Relaxed structures: Nb3V8Al

One point defect at a time was put into Nb3V8Al: Al-on-Nb antisite (next to 4 Nb and 12 V); Al-on-Nb antisite (next to 1 Al, 3 Nb and 12 V). The perfect cell has 36 atoms. Its lattice was held, and the atoms relaxed.

A neutral Al-on-Nb antisite (next to 4 Nb and 12 V) in Nb3V8Al (P3m1), 36-atom cell, relaxed in r2SCAN:
{"group": "P31m", "cell": {"a": 8.684, "c": 8.183}, "sites": [["Al", "1a", 0, 0, 0.3726], ["Al", "3c", 0, 0.6679, 0.8743], ["Nb", "1a", 0, 0, 0.992], ["Nb", "2b", "1/3", "2/3", 0.0031], ["Nb", "2b", "1/3", "2/3", 0.3756], ["Nb", "3c", 0, 0.6696, 0.4987], ["V", "3c", 0, 0.162, 0.6849], ["V", "3c", 0, 0.3323, 0.4399], ["V", "3c", 0, 0.3386, 0.9424], ["V", "3c", 0, 0.5094, 0.1899], ["V", "6d", 0.1626, 0.3312, 0.1844], ["V", "6d", 0.1669, 0.5053, 0.6868]]}

A neutral Al-on-Nb antisite (next to 4 Nb and 12 V) in Nb3V8Al (P3m1), 36-atom cell, relaxed in PBEsol:
{"group": "P31m", "cell": {"a": 8.614, "c": 8.12}, "sites": [["Al", "1a", 0, 0, 0.3723], ["Al", "3c", 0, 0.6677, 0.8736], ["Nb", "1a", 0, 0, 0.9933], ["Nb", "2b", "1/3", "2/3", 0.0024], ["Nb", "2b", "1/3", "2/3", 0.3752], ["Nb", "3c", 0, 0.6694, 0.4982], ["V", "3c", 0, 0.1623, 0.686], ["V", "3c", 0, 0.332, 0.4395], ["V", "3c", 0, 0.3379, 0.9421], ["V", "3c", 0, 0.5085, 0.1894], ["V", "6d", 0.1643, 0.3311, 0.1853], ["V", "6d", 0.1675, 0.5053, 0.6868]]}

A neutral Al-on-Nb antisite (next to 1 Al, 3 Nb and 12 V) in Nb3V8Al (P3m1), 36-atom cell, relaxed in r2SCAN:
{"group": "P31m", "cell": {"a": 8.684, "c": 8.183}, "sites": [["Al", "1a", 0, 0, 0.4907], ["Al", "1a", 0, 0, 0.884], ["Al", "2b", "1/3", "2/3", 0.8729], ["Nb", "2b", "1/3", "2/3", 0.501], ["Nb", "3c", 0, 0.3309, 0.3755], ["Nb", "3c", 0, 0.332, 0.9998], ["V", "3c", 0, 0.4974, 0.6873], ["V", "3c", 0, 0.6663, 0.9391], ["V", "3c", 0, 0.6687, 0.4397], ["V", "3c", 0, 0.833, 0.1865], ["V", "6d", 0.1618, 0.3302, 0.6854], ["V", "6d", 0.1669, 0.6634, 0.1868]]}

A neutral Al-on-Nb antisite (next to 1 Al, 3 Nb and 12 V) in Nb3V8Al (P3m1), 36-atom cell, relaxed in PBEsol:
{"group": "P31m", "cell": {"a": 8.614, "c": 8.12}, "sites": [["Al", "1a", 0, 0, 0.493], ["Al", "1a", 0, 0, 0.8821], ["Al", "2b", "1/3", "2/3", 0.8723], ["Nb", "2b", "1/3", "2/3", 0.4999], ["Nb", "3c", 0, 0.3309, 0.3753], ["Nb", "3c", 0, 0.332, 0.9995], ["V", "3c", 0, 0.4969, 0.6876], ["V", "3c", 0, 0.6668, 0.9389], ["V", "3c", 0, 0.6688, 0.4395], ["V", "3c", 0, 0.834, 0.1874], ["V", "6d", 0.1616, 0.3306, 0.6859], ["V", "6d", 0.1674, 0.6634, 0.1867]]}
